Relaxed structures: GaAl3As4

Biaxial strain was applied to GaAl3As4 in the (100) plane. Positive strain is tensile. Indices refer to the conventional cell of the ordered crystal (P2/m). On the hexagonal axes of the simpler crystal in which Al and Ga aren't told apart, (100) is of the type {0001}. The atoms and the rest of the lattice relaxed, so that the only stress is the imposed one.

GaAl3As4 (P2/m), -1% biaxial strain in the (100) plane, relaxed in PBE (VASP):
{"group": "P2/m", "cell": {"a": 6.132, "b": 3.763, "c": 6.51, "beta": 90.38}, "sites": [["Al", "1a", 0, 0, 0], ["Al", "1d", 0.5, 0, 0], ["Al", "1h", 0.5, 0.5, 0.5], ["As", "2m", 0.2583, 0, 0.3293], ["As", "2n", 0.2505, 0.5, 0.8359], ["Ga", "1f", 0, 0.5, 0.5]]}

GaAl3As4 (P2/m), +1% biaxial strain in the (100) plane, relaxed in PBE (VASP):
{"group": "P2/m", "cell": {"a": 6.028, "b": 3.839, "c": 6.642, "beta": 90.4}, "sites": [["Al", "1a", 0, 0, 0], ["Al", "1d", 0.5, 0, 0], ["Al", "1h", 0.5, 0.5, 0.5], ["As", "2m", 0.2589, 0, 0.3293], ["As", "2n", 0.2511, 0.5, 0.8361], ["Ga", "1f", 0, 0.5, 0.5]]}

GaAl3As4 (P2/m), +2% biaxial strain in the (100) plane, relaxed in PBE (VASP):
{"group": "P2/m", "cell": {"a": 5.977, "b": 3.877, "c": 6.708, "beta": 90.51}, "sites": [["Al", "1a", 0, 0, 0], ["Al", "1d", 0.5, 0, 0], ["Al", "1h", 0.5, 0.5, 0.5], ["As", "2m", 0.2595, 0, 0.3294], ["As", "2n", 0.2514, 0.5, 0.8364], ["Ga", "1f", 0, 0.5, 0.5]]}

GaAl3As4 (P2/m), +2% biaxial strain in the (100) plane, other dimensions held, relaxed in PBE (VASP):
{"group": "P2/m", "cell": {"a": 6.08, "b": 3.877, "c": 6.708, "beta": 90.35}, "sites": [["Al", "1a", 0, 0, 0], ["Al", "1d", 0.5, 0, 0], ["Al", "1h", 0.5, 0.5, 0.5], ["As", "2m", 0.2604, 0, 0.329], ["As", "2n", 0.2507, 0.5, 0.8363], ["Ga", "1f", 0, 0.5, 0.5]]}
